W2AlGaB2 (Amm2)

This crystal was built from WAlB (Cmcm) by making a 1 + 1 superlattice of Al and Ga (001) planes (on the ordered crystal's own axes).

Our DFT code relaxed the cell in r2SCAN, with our DFT code's soft PAW datasets, plane waves to 500 eV, Gaussian smearing of 0.1 eV. A copy was also relaxed with the machine-learned potential PET-MAD-S 1.6.

Computing times, on virtual CPUs of a shared Intel Xeon (Granite Rapids) server
Method | k-points | One run
r2SCAN (our DFT code) | 12×11×11 | 5 min on 1 CPU
r2SCAN (VASP) | 12×11×11 | not given
r2SCAN+rVV10 (VASP) | 12×11×11 | not given
PET-MAD-S 1.6 | n/a | under 1 s on 1 CPU
One run is the wall time to compute the 6-atom cell from scratch, at fixed geometry with those k-points, plus any analysis of its bands, orbitals and charges, which differs between methods.

The density of states is a broadened average over interpolated bands, and can be 20% or more from the value at the Fermi level itself. The k-mesh alone can make changes of about 3% in the density of states, so its trend here is hardly resolved.

The crystal is orthorhombic (Amm2). Its primitive cell in fractional coordinates:
a, b, c = 3.12, 3.213, 7.086 Å; α, β, γ = 103.1°, 90°, 90°
B 0.75 0.466 0.932
B 0.25 0.5344 0.0687
Ga 0.75 0.298 0.596
Al 0.25 0.7018 0.4035
W 0.25 0.9096 0.8191
W 0.75 0.0903 0.1807

Property | r2SCAN | PET-MAD-S 1.6
Formation energy (eV/atom) | −0.242 | −0.259
Volume per atom (Å³) | 11.53 | 11.46
Bulk modulus (GPa) | n/a | 256
Density of states within 0.4 eV of E_F (states/eV per atom) | 0.19 | n/a

It has no band gap in r2SCAN, and the states at the Fermi level are mainly W d.

At 0 K, PET-MAD-S 1.6 finds no imaginary vibration in a supercell of 24 atoms.